Trigonal NiCo2Ge2 from first principles

The starting structure is that of Co3Ge2 (P-6m2), with 1/3 of the Co replaced by Ni in one ordered arrangement.

LDA: plane-wave DFT (GPAW), gave the structure
PET-OMat-S: machine-learned potential, relaxed for itself

Computing times, on virtual CPUs of a shared server
Method | k-points | One run
LDA (GPAW) | 11×11×8 | 1.8 min on 2 CPUs
PET-OMat-S | n/a | under 1 s on 1 CPU
One run is the wall time to compute the 5-atom cell from scratch, at fixed geometry with those k-points, plus any analysis of its bands, orbitals and charges, which differs between methods.

The density of states is a broadened average over interpolated bands, and can be 20% or more from the value at the Fermi level itself. The properties listed below are for a state with no moment on Co or Ni.

data_NiCo2Ge2
_symmetry_space_group_name_H-M 'P3m1'
_symmetry_Int_Tables_number 156
_cell_length_a 3.829
_cell_length_b 3.829
_cell_length_c 4.791
_cell_angle_alpha 90
_cell_angle_beta 90
_cell_angle_gamma 120
loop_
_atom_site_label
_atom_site_fract_x
_atom_site_fract_y
_atom_site_fract_z
Co1 0 0 0.2519
Co2 0.3333 0.6667 0.51
Ni1 0 0 0.7583
Ge1 0.3333 0.6667 0.0039
Ge2 0.6667 0.3333 0.4759

Property | LDA | PET-OMat-S
Formation energy (eV/atom) | −0.254 | −0.160
Volume per atom (Å³) | 12.17 | 12.99
Bulk modulus (GPa) | n/a | 166
Density of states at E_F (states/eV per atom) | 0.83 | n/a
Shear modulus (GPa) | n/a | 60
Highest phonon at Γ (cm⁻¹) | 362 | 337

It has no band gap in LDA, and the states at the Fermi level are mainly Co d and Ni d.

At 0 K, LDA finds no imaginary vibration at the zone centre.